Computed properties of LiVCoAl (F-43m)

LiVCoAl was derived from LiNbCoAl (F-43m) by replacing Nb by V.

How was it computed?
The geometry is from HSE06 (our DFT code, 420 eV cutoff) under symmetry constraints. Single-point runs followed with TASK (VASP). Values from r2SCAN (our DFT code) and the machine-learned potential PET-OMat-S follow a separate relaxation.

Computing times, on virtual CPUs of a shared AMD EPYC server
Method | k-points | One run
HSE06 (our DFT code) | 9×9×9 | 40 s on 2 CPUs
r2SCAN (our DFT code) | 9×9×9 | 14 s on 1 CPU
TASK (VASP) | 9×9×9 | not given
r2SCAN (Quantum ESPRESSO) | 9×9×9 | not given
B1WC (VASP) | 4×4×4 | not given
PET-OMat-S | n/a | under 1 s on 1 CPU
PBEsol+DMFT (w2dynamics) | 16×16×16 | not given
One run is the wall time to compute the 4-atom cell from scratch, at fixed geometry with those k-points, plus any analysis of its bands, orbitals and charges, which differs between methods. Semilocal runs correct the energies, forces and stresses of B1WC (VASP) for a coarse k-mesh, and a single run's time leaves them out. DMFT's k-points and times are for primitive cells, which can have fewer atoms, and one run covers its bands and all the iterations of its loop.

The properties listed below are for a state with no moment on Co. TASK is a meta-GGA for band gaps, whose exchange depends strongly on the kinetic energy density, with LDA correlation.

Where are the atoms?
The crystal is cubic (F-43m). Its primitive cell in POSCAR format:
LiVCoAl
1.0
-2.0112 2.0112 2.8442
2.0112 2.0112 2.8442
0 4.0224 0
Li Al Co V
1 1 1 1
Direct
0 0 0
0.75 0.75 0.75
0.5 0.5 0.5
0.25 0.25 0.25

What is known of its stability?
At 0 K, HSE06 finds no imaginary vibration at the zone centre.

What does the calculation predict?
Property | Method and value
Band gap (eV) | HSE06 gives 0.94, r2SCAN gives 0.46, TASK gives 0.50
Formation energy (eV/atom) | HSE06 gives −0.139, r2SCAN gives −0.240, PET-OMat-S gives −0.276
Volume per atom (Å³) | HSE06 gives 11.50, r2SCAN gives 11.72, PET-OMat-S gives 12.01
Bulk modulus (GPa) | PET-OMat-S gives 132
Harmonic-mean electron mass (m_e) | r2SCAN gives 0.538, TASK gives 0.504
Harmonic-mean hole mass (m_e) | r2SCAN gives 0.43, TASK gives 0.40
Shear modulus (GPa) | PET-OMat-S gives 81
Debye temperature from elasticity (K) | PET-OMat-S gives 582
Highest TO phonon at Γ (cm⁻¹) | HSE06 gives 547, r2SCAN gives 537, PET-OMat-S gives 511

In HSE06 the gap is indirect. Local-orbital PBEsol in the program CP2K disagrees on the band gap, giving 0.21 eV. Dynamical mean-field theory (PBEsol+DMFT in w2dynamics; U = 7.3 eV and J = 0.88 eV on Co d; U = 4.9 eV and J = 0.64 eV on V d) describes the paramagnet at 600 K. Such results depend on U and J, and a gap is typically 0.6 eV off. The paramagnet is an insulator, whose states are 75% Co and V d just below the gap and 94% just above. It has a gap of about 0.2 eV and no large unscreened d moment.